Relaxed structures: RhIn

Biaxial strain was applied to RhIn in the (110) plane. Positive strain is tensile. The atoms and the rest of the lattice relaxed, so that the only stress is the imposed one.

RhIn (Pm-3m), relaxed in SCAN (VASP):
{"group": "Pm-3m", "cell": {"a": 3.189}, "sites": [["In", "1b", 0.5, 0.5, 0.5], ["Rh", "1a", 0, 0, 0]]}

RhIn (Pm-3m), -1.6% biaxial strain in the (110) plane, relaxed in r2SCAN (our DFT code):
{"group": "Cmmm", "cell": {"a": 4.459, "b": 4.603, "c": 3.153}, "sites": [["In", "2c", 0, 0.5, 0.5], ["Rh", "2a", 0, 0, 0]]}

RhIn (Pm-3m), -1.6% biaxial strain in the (110) plane, relaxed in PBEsol (our DFT code):
{"group": "Cmmm", "cell": {"a": 4.438, "b": 4.584, "c": 3.138}, "sites": [["In", "2c", 0, 0.5, 0.5], ["Rh", "2a", 0, 0, 0]]}

RhIn (Pm-3m), -1.6% biaxial strain in the (110) plane, relaxed in LDA (VASP):
{"group": "Cmmm", "cell": {"a": 4.406, "b": 4.555, "c": 3.116}, "sites": [["In", "2c", 0, 0.5, 0.5], ["Rh", "2a", 0, 0, 0]]}

RhIn (Pm-3m), -1.6% biaxial strain in the (110) plane, relaxed in OFR2 (VASP):
{"group": "Cmmm", "cell": {"a": 4.441, "b": 4.589, "c": 3.141}, "sites": [["In", "2c", 0, 0.5, 0.5], ["Rh", "2a", 0, 0, 0]]}

RhIn (Pm-3m), -1.6% biaxial strain in the (110) plane, relaxed in SCAN (VASP):
{"group": "Cmmm", "cell": {"a": 4.438, "b": 4.596, "c": 3.138}, "sites": [["In", "2c", 0, 0.5, 0.5], ["Rh", "2a", 0, 0, 0]]}

RhIn (Pm-3m), -1.6% biaxial strain in the (110) plane, relaxed in HSE06 (our DFT code):
{"group": "Cmmm", "cell": {"a": 4.45, "b": 4.595, "c": 3.147}, "sites": [["In", "2c", 0, 0.5, 0.5], ["Rh", "2a", 0, 0, 0]]}

RhIn (Pm-3m), -1.6% biaxial strain in the (110) plane, relaxed in HISS (our DFT code):
{"group": "Cmmm", "cell": {"a": 4.43, "b": 4.572, "c": 3.132}, "sites": [["In", "2c", 0, 0.5, 0.5], ["Rh", "2a", 0, 0, 0]]}

RhIn (Pm-3m), -0.8% biaxial strain in the (110) plane, relaxed in r2SCAN (our DFT code):
{"group": "Cmmm", "cell": {"a": 4.495, "b": 4.568, "c": 3.178}, "sites": [["In", "2c", 0, 0.5, 0.5], ["Rh", "2a", 0, 0, 0]]}

RhIn (Pm-3m), -0.8% biaxial strain in the (110) plane, relaxed in PBEsol (our DFT code):
{"group": "Cmmm", "cell": {"a": 4.474, "b": 4.548, "c": 3.163}, "sites": [["In", "2c", 0, 0.5, 0.5], ["Rh", "2a", 0, 0, 0]]}

RhIn (Pm-3m), -0.8% biaxial strain in the (110) plane, relaxed in LDA (VASP):
{"group": "Cmmm", "cell": {"a": 4.442, "b": 4.518, "c": 3.141}, "sites": [["In", "2c", 0, 0.5, 0.5], ["Rh", "2a", 0, 0, 0]]}

RhIn (Pm-3m), -0.8% biaxial strain in the (110) plane, relaxed in OFR2 (VASP):
{"group": "Cmmm", "cell": {"a": 4.477, "b": 4.553, "c": 3.166}, "sites": [["In", "2c", 0, 0.5, 0.5], ["Rh", "2a", 0, 0, 0]]}

RhIn (Pm-3m), -0.8% biaxial strain in the (110) plane, relaxed in SCAN (VASP):
{"group": "Cmmm", "cell": {"a": 4.474, "b": 4.557, "c": 3.164}, "sites": [["In", "2c", 0, 0.5, 0.5], ["Rh", "2a", 0, 0, 0]]}

RhIn (Pm-3m), -0.8% biaxial strain in the (110) plane, relaxed in HSE06 (our DFT code):
{"group": "Cmmm", "cell": {"a": 4.486, "b": 4.558, "c": 3.172}, "sites": [["In", "2c", 0, 0.5, 0.5], ["Rh", "2a", 0, 0, 0]]}

RhIn (Pm-3m), +0.8% biaxial strain in the (110) plane, relaxed in r2SCAN (our DFT code):
{"group": "Cmmm", "cell": {"a": 4.493, "b": 4.567, "c": 3.23}, "sites": [["In", "2c", 0, 0.5, 0.5], ["Rh", "2a", 0, 0, 0]]}

RhIn (Pm-3m), +0.8% biaxial strain in the (110) plane, relaxed in PBEsol (our DFT code):
{"group": "Cmmm", "cell": {"a": 4.471, "b": 4.546, "c": 3.215}, "sites": [["In", "2c", 0, 0.5, 0.5], ["Rh", "2a", 0, 0, 0]]}

RhIn (Pm-3m), +0.8% biaxial strain in the (110) plane, relaxed in LDA (VASP):
{"group": "Cmmm", "cell": {"a": 4.437, "b": 4.514, "c": 3.192}, "sites": [["In", "2c", 0, 0.5, 0.5], ["Rh", "2a", 0, 0, 0]]}

RhIn (Pm-3m), +0.8% biaxial strain in the (110) plane, relaxed in OFR2 (VASP):
{"group": "Cmmm", "cell": {"a": 4.475, "b": 4.55, "c": 3.217}, "sites": [["In", "2c", 0, 0.5, 0.5], ["Rh", "2a", 0, 0, 0]]}

RhIn (Pm-3m), +0.8% biaxial strain in the (110) plane, relaxed in SCAN (VASP):
{"group": "Cmmm", "cell": {"a": 4.475, "b": 4.546, "c": 3.215}, "sites": [["In", "2c", 0, 0.5, 0.5], ["Rh", "2a", 0, 0, 0]]}

RhIn (Pm-3m), +0.8% biaxial strain in the (110) plane, relaxed in HSE06 (our DFT code):
{"group": "Cmmm", "cell": {"a": 4.484, "b": 4.559, "c": 3.223}, "sites": [["In", "2c", 0, 0.5, 0.5], ["Rh", "2a", 0, 0, 0]]}

RhIn (Pm-3m), +0.8% biaxial strain in the (110) plane, relaxed in HISS (our DFT code):
{"group": "Cmmm", "cell": {"a": 4.465, "b": 4.538, "c": 3.209}, "sites": [["In", "2c", 0, 0.5, 0.5], ["Rh", "2a", 0, 0, 0]]}

RhIn (Pm-3m), +1.6% biaxial strain in the (110) plane, relaxed in r2SCAN (our DFT code):
{"group": "Cmmm", "cell": {"a": 4.454, "b": 4.604, "c": 3.255}, "sites": [["In", "2c", 0, 0.5, 0.5], ["Rh", "2a", 0, 0, 0]]}

RhIn (Pm-3m), +1.6% biaxial strain in the (110) plane, relaxed in PBEsol (our DFT code):
{"group": "Cmmm", "cell": {"a": 4.431, "b": 4.582, "c": 3.24}, "sites": [["In", "2c", 0, 0.5, 0.5], ["Rh", "2a", 0, 0, 0]]}

RhIn (Pm-3m), +1.6% biaxial strain in the (110) plane, relaxed in LDA (VASP):
{"group": "Cmmm", "cell": {"a": 4.396, "b": 4.55, "c": 3.217}, "sites": [["In", "2c", 0, 0.5, 0.5], ["Rh", "2a", 0, 0, 0]]}

RhIn (Pm-3m), +1.6% biaxial strain in the (110) plane, relaxed in OFR2 (VASP):
{"group": "Cmmm", "cell": {"a": 4.436, "b": 4.586, "c": 3.243}, "sites": [["In", "2c", 0, 0.5, 0.5], ["Rh", "2a", 0, 0, 0]]}

RhIn (Pm-3m), +1.6% biaxial strain in the (110) plane, relaxed in SCAN (VASP):
{"group": "Cmmm", "cell": {"a": 4.442, "b": 4.582, "c": 3.24}, "sites": [["In", "2c", 0, 0.5, 0.5], ["Rh", "2a", 0, 0, 0]]}

RhIn (Pm-3m), +1.6% biaxial strain in the (110) plane, relaxed in HSE06 (our DFT code):
{"group": "Cmmm", "cell": {"a": 4.442, "b": 4.595, "c": 3.249}, "sites": [["In", "2c", 0, 0.5, 0.5], ["Rh", "2a", 0, 0, 0]]}

RhIn (Pm-3m), +1.6% biaxial strain in the (110) plane, relaxed in HISS (our DFT code):
{"group": "Cmmm", "cell": {"a": 4.423, "b": 4.574, "c": 3.234}, "sites": [["In", "2c", 0, 0.5, 0.5], ["Rh", "2a", 0, 0, 0]]}

RhIn (Pm-3m), +1.6% biaxial strain in the (110) plane, other dimensions held, relaxed in r2SCAN (our DFT code):
{"group": "Cmmm", "cell": {"a": 4.531, "b": 4.604, "c": 3.255}, "sites": [["In", "2c", 0, 0.5, 0.5], ["Rh", "2a", 0, 0, 0]]}

RhIn (Pm-3m), +1.6% biaxial strain in the (110) plane, other dimensions held, relaxed in PBEsol (our DFT code):
{"group": "Cmmm", "cell": {"a": 4.51, "b": 4.582, "c": 3.24}, "sites": [["In", "2c", 0, 0.5, 0.5], ["Rh", "2a", 0, 0, 0]]}

RhIn (Pm-3m), +1.6% biaxial strain in the (110) plane, other dimensions held, relaxed in LDA (VASP):
{"group": "Cmmm", "cell": {"a": 4.478, "b": 4.55, "c": 3.217}, "sites": [["In", "2c", 0, 0.5, 0.5], ["Rh", "2a", 0, 0, 0]]}

RhIn (Pm-3m), +1.6% biaxial strain in the (110) plane, other dimensions held, relaxed in OFR2 (VASP):
{"group": "Cmmm", "cell": {"a": 4.514, "b": 4.586, "c": 3.243}, "sites": [["In", "2c", 0, 0.5, 0.5], ["Rh", "2a", 0, 0, 0]]}

RhIn (Pm-3m), +1.6% biaxial strain in the (110) plane, other dimensions held, relaxed in SCAN (VASP):
{"group": "Cmmm", "cell": {"a": 4.51, "b": 4.582, "c": 3.24}, "sites": [["In", "2c", 0, 0.5, 0.5], ["Rh", "2a", 0, 0, 0]]}

RhIn (Pm-3m), +1.6% biaxial strain in the (110) plane, other dimensions held, relaxed in HSE06 (our DFT code):
{"group": "Cmmm", "cell": {"a": 4.522, "b": 4.595, "c": 3.249}, "sites": [["In", "2c", 0, 0.5, 0.5], ["Rh", "2a", 0, 0, 0]]}

RhIn (Pm-3m), +1.6% biaxial strain in the (110) plane, other dimensions held, relaxed in HISS (our DFT code):
{"group": "Cmmm", "cell": {"a": 4.502, "b": 4.574, "c": 3.234}, "sites": [["In", "2c", 0, 0.5, 0.5], ["Rh", "2a", 0, 0, 0]]}
